Relaxed structures: CdZn5Se6

In CdZn5Se6, a fraction x of the Zn atoms was replaced by Mg. Every composition used one cell of 12 atoms with 5 of these sites, and the atoms and the lattice relaxed.

CdMg5Se6 (P3m1), relaxed in LDA:
{"group": "P3m1", "cell": {"a": 4.186, "c": 20.254}, "sites": [["Cd", "1b", "1/3", "2/3", 0.3353], ["Mg", "1b", "1/3", "2/3", 0.668], ["Mg", "1b", "1/3", "2/3", 0.9986], ["Mg", "1c", "2/3", "1/3", 0.1636], ["Mg", "1c", "2/3", "1/3", 0.5026], ["Mg", "1c", "2/3", "1/3", 0.8333], ["Se", "1b", "1/3", "2/3", 0.1244], ["Se", "1b", "1/3", "2/3", 0.4638], ["Se", "1b", "1/3", "2/3", 0.7938], ["Se", "1c", "2/3", "1/3", 0.2897], ["Se", "1c", "2/3", "1/3", 0.6285], ["Se", "1c", "2/3", "1/3", 0.9591]]}
